Relaxed structures: PbGe3C2

Biaxial strain was applied to PbGe3C2 in the (11-20) plane. Positive strain is tensile. The atoms and the rest of the lattice relaxed, so that the only stress is the imposed one.

PbGe3C2 (P3m1), relaxed in MS0 (VASP):
{"group": "P3m1", "cell": {"a": 3.668, "c": 9.143}, "sites": [["C", "1b", "1/3", "2/3", 0.2344], ["C", "1c", "2/3", "1/3", 0.6946], ["Ge", "1a", 0, 0, 0.298], ["Ge", "1b", "1/3", "2/3", 0.0175], ["Ge", "1c", "2/3", "1/3", 0.9061], ["Pb", "1a", 0, 0, 0.5994]]}

PbGe3C2 (P3m1), -0.75% biaxial strain in the (11-20) plane, relaxed in r2SCAN (VASP):
{"group": "Cm", "cell": {"a": 6.315, "b": 3.689, "c": 9.111, "beta": 90.0}, "sites": [["C", "2a", 0.3332, 0, 0.6933], ["C", "2a", 0.4998, 0.5, 0.2356], ["Ge", "2a", 0.1668, 0.5, 0.2982], ["Ge", "2a", 0.3337, 0, 0.9064], ["Ge", "2a", 0.4988, 0.5, 0.0176], ["Pb", "2a", 0.1678, 0.5, 0.5988]]}

PbGe3C2 (P3m1), -0.75% biaxial strain in the (11-20) plane, relaxed in PBEsol (VASP):
{"group": "Cm", "cell": {"a": 6.282, "b": 3.674, "c": 9.104, "beta": 90.0}, "sites": [["C", "2a", 0.3332, 0, 0.6927], ["C", "2a", 0.5, 0.5, 0.2368], ["Ge", "2a", 0.1663, 0.5, 0.298], ["Ge", "2a", 0.3339, 0, 0.9052], ["Ge", "2a", 0.4985, 0.5, 0.0194], ["Pb", "2a", 0.1681, 0.5, 0.598]]}

PbGe3C2 (P3m1), -0.75% biaxial strain in the (11-20) plane, relaxed in MS0 (VASP):
{"group": "Cm", "cell": {"a": 6.306, "b": 3.681, "c": 9.074, "beta": 90.0}, "sites": [["C", "2a", 0.3332, 0, 0.6938], ["C", "2a", 0.4993, 0.5, 0.2351], ["Ge", "2a", 0.1663, 0.5, 0.2985], ["Ge", "2a", 0.3337, 0, 0.9064], ["Ge", "2a", 0.4998, 0.5, 0.0171], ["Pb", "2a", 0.1677, 0.5, 0.5991]]}

PbGe3C2 (P3m1), -1.5% biaxial strain in the (11-20) plane, relaxed in r2SCAN (VASP):
{"group": "Cm", "cell": {"a": 6.267, "b": 3.706, "c": 9.042, "beta": 90.0}, "sites": [["C", "2a", 0.3331, 0, 0.6925], ["C", "2a", 0.4997, 0.5, 0.2365], ["Ge", "2a", 0.1666, 0.5, 0.2983], ["Ge", "2a", 0.334, 0, 0.9066], ["Ge", "2a", 0.4976, 0.5, 0.0177], ["Pb", "2a", 0.169, 0.5, 0.5984]]}

PbGe3C2 (P3m1), -1.5% biaxial strain in the (11-20) plane, relaxed in PBEsol (VASP):
{"group": "Cm", "cell": {"a": 6.234, "b": 3.694, "c": 9.035, "beta": 90.0}, "sites": [["C", "2a", 0.0002, 0, 0.2377], ["C", "2a", 0.3331, 0, 0.692], ["Ge", "2a", 0.1659, 0.5, 0.2979], ["Ge", "2a", 0.3342, 0, 0.9054], ["Ge", "2a", 0.497, 0.5, 0.0195], ["Pb", "2a", 0.1695, 0.5, 0.5975]]}

PbGe3C2 (P3m1), -1.5% biaxial strain in the (11-20) plane, relaxed in MS0 (VASP):
{"group": "Cm", "cell": {"a": 6.258, "b": 3.694, "c": 9.005, "beta": 90.0}, "sites": [["C", "2a", 0.3353, 0, 0.6934], ["C", "2a", 0.4997, 0.5, 0.2359], ["Ge", "2a", 0.1665, 0.5, 0.2974], ["Ge", "2a", 0.3316, 0, 0.9073], ["Ge", "2a", 0.4957, 0.5, 0.0178], ["Pb", "2a", 0.1711, 0.5, 0.5982]]}

PbGe3C2 (P3m1), -2.25% biaxial strain in the (11-20) plane, relaxed in r2SCAN (VASP):
{"group": "Cm", "cell": {"a": 6.22, "b": 3.725, "c": 8.973, "beta": 90.0}, "sites": [["C", "2a", 0.3332, 0, 0.6918], ["C", "2a", 0.4992, 0.5, 0.2374], ["Ge", "2a", 0.1656, 0.5, 0.2983], ["Ge", "2a", 0.3348, 0, 0.9067], ["Ge", "2a", 0.4964, 0.5, 0.0177], ["Pb", "2a", 0.1707, 0.5, 0.5981]]}

PbGe3C2 (P3m1), -2.25% biaxial strain in the (11-20) plane, relaxed in PBEsol (VASP):
{"group": "Cm", "cell": {"a": 6.187, "b": 3.714, "c": 8.966, "beta": 90.0}, "sites": [["C", "2a", 0.0005, 0, 0.2387], ["C", "2a", 0.333, 0, 0.6912], ["Ge", "2a", 0.1652, 0.5, 0.2977], ["Ge", "2a", 0.3348, 0, 0.9056], ["Ge", "2a", 0.4956, 0.5, 0.0196], ["Pb", "2a", 0.1709, 0.5, 0.5972]]}

PbGe3C2 (P3m1), -2.25% biaxial strain in the (11-20) plane, relaxed in MS0 (VASP):
{"group": "Cm", "cell": {"a": 6.21, "b": 3.712, "c": 8.936, "beta": 90.0}, "sites": [["C", "2a", 0.0001, 0, 0.2367], ["C", "2a", 0.3369, 0, 0.6926], ["Ge", "2a", 0.1669, 0.5, 0.2976], ["Ge", "2a", 0.3299, 0, 0.9076], ["Ge", "2a", 0.4919, 0.5, 0.0178], ["Pb", "2a", 0.1744, 0.5, 0.5978]]}

PbGe3C2 (P3m1), -2.25% biaxial strain in the (11-20) plane, other dimensions held, relaxed in r2SCAN (VASP):
{"group": "Cm", "cell": {"a": 6.22, "b": 3.674, "c": 8.973, "beta": 90.0}, "sites": [["C", "2a", 0.3332, 0, 0.6919], ["C", "2a", 0.4992, 0.5, 0.2376], ["Ge", "2a", 0.1655, 0.5, 0.2985], ["Ge", "2a", 0.3347, 0, 0.9064], ["Ge", "2a", 0.4982, 0.5, 0.0181], ["Pb", "2a", 0.1692, 0.5, 0.5975]]}

PbGe3C2 (P3m1), -2.25% biaxial strain in the (11-20) plane, other dimensions held, relaxed in PBEsol (VASP):
{"group": "Cm", "cell": {"a": 6.187, "b": 3.654, "c": 8.966, "beta": 90.0}, "sites": [["C", "2a", 0.0004, 0, 0.2389], ["C", "2a", 0.3331, 0, 0.6913], ["Ge", "2a", 0.1657, 0.5, 0.2981], ["Ge", "2a", 0.3342, 0, 0.9052], ["Ge", "2a", 0.4973, 0.5, 0.02], ["Pb", "2a", 0.1693, 0.5, 0.5965]]}

PbGe3C2 (P3m1), -2.25% biaxial strain in the (11-20) plane, other dimensions held, relaxed in MS0 (VASP):
{"group": "Cm", "cell": {"a": 6.21, "b": 3.668, "c": 8.936, "beta": 90.0}, "sites": [["C", "2a", 0.0047, 0, 0.2367], ["C", "2a", 0.3322, 0, 0.6925], ["Ge", "2a", 0.1727, 0.5, 0.2985], ["Ge", "2a", 0.3292, 0, 0.9072], ["Ge", "2a", 0.4932, 0.5, 0.0178], ["Pb", "2a", 0.168, 0.5, 0.5973]]}
